Relaxed structures: Ba3AlAs3

One point defect at a time was put into Ba3AlAs3: As vacancy (next to 2 Al); Cu interstitial. The perfect cell has 28 atoms. Its lattice was held, and the atoms relaxed.

Ba3AlAs3 (Cmce), relaxed in PBEsol:
{"group": "Cmce", "cell": {"a": 19.718, "b": 6.815, "c": 13.212}, "sites": [["Al", "8d", 0.0827, 0, 0], ["As", "8f", 0, 0.2066, 0.0965], ["As", "16g", 0.1568, 0.192, 0.8812], ["Ba", "8f", 0, 0.1705, 0.347], ["Ba", "16g", 0.1755, 0.1886, 0.6297]]}

A neutral As vacancy (next to 2 Al) in Ba3AlAs3 (Cmce), 28-atom cell, spin-polarized, relaxed in PBEsol:
27
Lattice="0 -6.8154 0 -9.8591 3.4077 0 0 0 -13.2119" pbc="T T T"
As 0 -1.554 -12.054
As -3.071 -5.574 -11.628
As -6.788 -2.166 -11.628
Ba -3.47 -2.122 -11.45
Ba -6.39 1.286 -11.45
Ba 0 -4.654 -11.3
Ba 0 -1.145 -8.801
Ba -3.388 -5.353 -8.27
Ba -6.472 -1.946 -8.27
As -3.062 -1.944 -8.028
As -6.797 1.463 -8.028
As 0 -4.738 -7.907
Al -1.463 -3.213 -6.484
Al -8.396 0.195 -6.484
Ba -6.175 -4.646 -4.857
As -2.863 -4.596 -4.911
As -6.996 -1.188 -4.911
Ba -3.684 -1.239 -4.857
Ba 0 -6.071 -4.823
Ba 0 -2.421 -2.184
Ba -3.444 -4.716 -1.65
Ba -6.415 -1.308 -1.65
As -3.081 -1.378 -1.627
As -6.778 2.03 -1.627
As 0 -5.557 -1.413
Al -8.233 -3.504 -0.067
Al -1.626 -0.096 -0.067

A neutral Cu interstitial in Ba3AlAs3 (Cmce), 28-atom cell, relaxed in PBEsol:
29
Lattice="0 -6.8154 0 -9.8591 3.4077 0 0 0 -13.2119" pbc="T T T"
Al -8.068 -3.329 -13.178
Al -1.462 0.159 -13.007
As -9.678 2.137 -11.825
As -6.528 -2.04 -11.657
Ba -3.35 -2.019 -11.43
Ba -6.224 1.384 -11.447
As -2.847 -5.327 -11.224
Ba -9.495 -1.02 -11.201
Cu -1.979 -4.053 -9.232
Ba -0.234 -1.138 -8.57
Ba -6.572 -2.233 -8.318
As -7.023 1.308 -8.254
As -3.282 -2.346 -8.111
As -0.089 -4.845 -7.87
Ba -3.881 0.909 -7.916
Al -8.33 0.046 -6.581
Al -1.77 -3.542 -6.506
As -0.135 -2.039 -5.253
As -6.759 -1.253 -5.099
As -3.163 -4.831 -4.872
Ba -6.469 2.158 -4.804
Ba -3.442 -1.388 -4.663
Ba -0.014 -5.629 -4.505
Ba -9.792 1.279 -1.896
Ba -6.31 -1.193 -1.697
Ba -3.354 -4.591 -1.558
As -6.653 2.148 -1.535
As -3.013 -1.11 -1.37
As -9.745 -1.901 -1.206
